Crystal record: Cs2NaInBr3Cl3 (Fmm2)

This crystal was derived from Cs2AgInCl6 (R-3) by replacing Ag by Na, then replacing 50% of the Cl by Br in an ordered pattern.

We optimised the atoms and lattice with plane-wave r2SCAN in our DFT code, keeping the symmetry. We then ran the hybrid HSE06 (VASP) on the result. For comparison we relaxed it with PBEsol (our DFT code).

Computing times, on virtual CPUs of a shared AMD EPYC server
Method | k-points | One run
r2SCAN (our DFT code) | 4×4×4 | 74 s on 1 CPU
PBEsol (our DFT code) | 4×4×4 | 43 s on 1 CPU
r2SCAN+D3(BJ) (our DFT code) | 4×4×4 | 50 s on 1 CPU
TM (VASP) | 4×4×4 | not given
HSE06 (VASP) | 2×2×2 | not given
M06-HF (VASP) | 2×2×2 | not given
One run is the wall time to compute the 10-atom cell from scratch, at fixed geometry with those k-points, plus any analysis of its bands, orbitals and charges, which differs between methods.

The formation energy's elemental references include the Br2 molecule.

{"space_group": "Fmm2 (No. 42)", "abc_angstrom": [10.6, 11.153, 10.91], "angles": [90, 90, 90], "sites": [["Cl", "4a", 0, 0, 0.7362], ["Br", "4a", 0, 0, 0.258], ["Br", "8c", 0, 0.2592, 0.003], ["Cl", "8d", 0.2614, 0, 0.0035], ["Na", "4a", 0, 0, 0.988], ["In", "4a", 0, 0, 0.5033], ["Cs", "8b", 0.25, 0.25, 0.2508]]}

Na has 3 Br at 2.90 to 2.95 and 3 Cl at 2.75 to 2.78 Å; In has 3 Br at 2.68 to 2.69 and 3 Cl at 2.53 to 2.54 Å.

At 0 K, r2SCAN finds a vibration that is very soft or unstable.

Property | r2SCAN | HSE06 | PBEsol
Band gap (eV) | 2.89 | 3.56 | 2.29
Formation energy (eV/atom) | −1.860 | n/a | −1.633
Volume per atom (Å³) | 32.24 | n/a | 31.48
Harmonic-mean electron mass (m_e) | 0.407 | n/a | 0.360
Long-wavelength refractive index | 1.71 | n/a | 1.79

In r2SCAN the gap is direct; the valence edge is mainly Br p. M06-HF typically makes a semiconductor's gap 4.5 eV too wide. The hybrid M06-HF in the program VASP disagrees on the band gap, giving 9.15 eV.